Relaxed structures: OsRuAs4

In OsRuAs4, every As atom was replaced by P or Sb. Each began in the structure of OsRuAs4, and the atoms and the lattice relaxed within its symmetry.

OsRuAs4 (P2/m), relaxed in r2SCAN (VASP):
{"group": "P2/m", "cell": {"a": 5.427, "b": 3.023, "c": 6.207, "beta": 90.07}, "sites": [["As", "2m", 0.1706, 0, 0.634], ["As", "2n", 0.3288, 0.5, 0.1332], ["Os", "1h", 0.5, 0.5, 0.5], ["Ru", "1a", 0, 0, 0]]}

OsRuAs4 (P2/m), relaxed in PBEsol (VASP):
{"group": "P2/m", "cell": {"a": 5.429, "b": 2.99, "c": 6.183, "beta": 90.07}, "sites": [["As", "2m", 0.1698, 0, 0.636], ["As", "2n", 0.3286, 0.5, 0.1345], ["Os", "1h", 0.5, 0.5, 0.5], ["Ru", "1a", 0, 0, 0]]}

OsRuAs4 (P2/m), relaxed in LDA (GPAW):
{"group": "P2/m", "cell": {"a": 5.39, "b": 2.971, "c": 6.138, "beta": 90.06}, "sites": [["As", "2m", 0.1701, 0, 0.6359], ["As", "2n", 0.3287, 0.5, 0.1346], ["Os", "1h", 0.5, 0.5, 0.5], ["Ru", "1a", 0, 0, 0]]}

OsRuAs4 (P2/m), relaxed in OFR2 (VASP):
{"group": "P2/m", "cell": {"a": 5.424, "b": 3.009, "c": 6.191, "beta": 90.07}, "sites": [["As", "2m", 0.1703, 0, 0.6349], ["As", "2n", 0.3285, 0.5, 0.1337], ["Os", "1h", 0.5, 0.5, 0.5], ["Ru", "1a", 0, 0, 0]]}

OsRuP4 (P2/m), relaxed in PBEsol (VASP):
{"group": "P2/m", "cell": {"a": 5.099, "b": 2.89, "c": 5.882, "beta": 90.05}, "sites": [["Os", "1h", 0.5, 0.5, 0.5], ["P", "2m", 0.1614, 0, 0.6292], ["P", "2n", 0.3368, 0.5, 0.1275], ["Ru", "1a", 0, 0, 0]]}

OsRuP4 (P2/m), relaxed in LDA (GPAW):
{"group": "P2/m", "cell": {"a": 5.075, "b": 2.874, "c": 5.849, "beta": 90.04}, "sites": [["Os", "1h", 0.5, 0.5, 0.5], ["P", "2m", 0.1622, 0, 0.6292], ["P", "2n", 0.3367, 0.5, 0.128], ["Ru", "1a", 0, 0, 0]]}

OsRuP4 (P2/m), relaxed in OFR2 (VASP):
{"group": "P2/m", "cell": {"a": 5.107, "b": 2.913, "c": 5.901, "beta": 90.06}, "sites": [["Os", "1h", 0.5, 0.5, 0.5], ["P", "2m", 0.1624, 0, 0.6282], ["P", "2n", 0.3363, 0.5, 0.1268], ["Ru", "1a", 0, 0, 0]]}

OsRuSb4 (P2/m), relaxed in PBEsol (VASP):
{"group": "P2/m", "cell": {"a": 5.954, "b": 3.192, "c": 6.676, "beta": 90.06}, "sites": [["Os", "1h", 0.5, 0.5, 0.5], ["Ru", "1a", 0, 0, 0], ["Sb", "2m", 0.1811, 0, 0.6436], ["Sb", "2n", 0.3174, 0.5, 0.1421]]}

OsRuSb4 (P2/m), relaxed in OFR2 (VASP):
{"group": "P2/m", "cell": {"a": 5.949, "b": 3.209, "c": 6.686, "beta": 90.06}, "sites": [["Os", "1h", 0.5, 0.5, 0.5], ["Ru", "1a", 0, 0, 0], ["Sb", "2m", 0.1813, 0, 0.6424], ["Sb", "2n", 0.3175, 0.5, 0.1413]]}

OsRuSb4 (P2/m), relaxed in LDA (SIESTA):
{"group": "P2/m", "cell": {"a": 5.961, "b": 3.196, "c": 6.681, "beta": 90.08}, "sites": [["Os", "1h", 0.5, 0.5, 0.5], ["Ru", "1a", 0, 0, 0], ["Sb", "2m", 0.1802, 0, 0.6436], ["Sb", "2n", 0.3183, 0.5, 0.142]]}

OsRuP4 (P2/m), held on the lattice of OsRuAs4, relaxed in r2SCAN (VASP):
{"group": "P2/m", "cell": {"a": 5.428, "b": 3.023, "c": 6.207, "beta": 90.07}, "sites": [["Os", "1h", 0.5, 0.5, 0.5], ["P", "2m", 0.1696, 0, 0.6251], ["P", "2n", 0.3328, 0.5, 0.1263], ["Ru", "1a", 0, 0, 0]]}

OsRuP4 (P2/m), held on the lattice of OsRuAs4, relaxed in PBEsol (VASP):
{"group": "P2/m", "cell": {"a": 5.429, "b": 2.99, "c": 6.183, "beta": 90.07}, "sites": [["Os", "1h", 0.5, 0.5, 0.5], ["P", "2m", 0.1693, 0, 0.6278], ["P", "2n", 0.332, 0.5, 0.1283], ["Ru", "1a", 0, 0, 0]]}

OsRuP4 (P2/m), held on the lattice of OsRuAs4, relaxed in OFR2 (VASP):
{"group": "P2/m", "cell": {"a": 5.424, "b": 3.009, "c": 6.19, "beta": 90.07}, "sites": [["Os", "1h", 0.5, 0.5, 0.5], ["P", "2m", 0.1701, 0, 0.6269], ["P", "2n", 0.3317, 0.5, 0.1276], ["Ru", "1a", 0, 0, 0]]}

OsRuP4 (P2/m), held on the lattice of OsRuAs4, relaxed in LDA (SIESTA):
{"group": "P2/m", "cell": {"a": 5.435, "b": 2.989, "c": 6.182, "beta": 90.09}, "sites": [["Os", "1h", 0.5, 0.5, 0.5], ["P", "2m", 0.1689, 0, 0.6284], ["P", "2n", 0.3326, 0.5, 0.1289], ["Ru", "1a", 0, 0, 0]]}
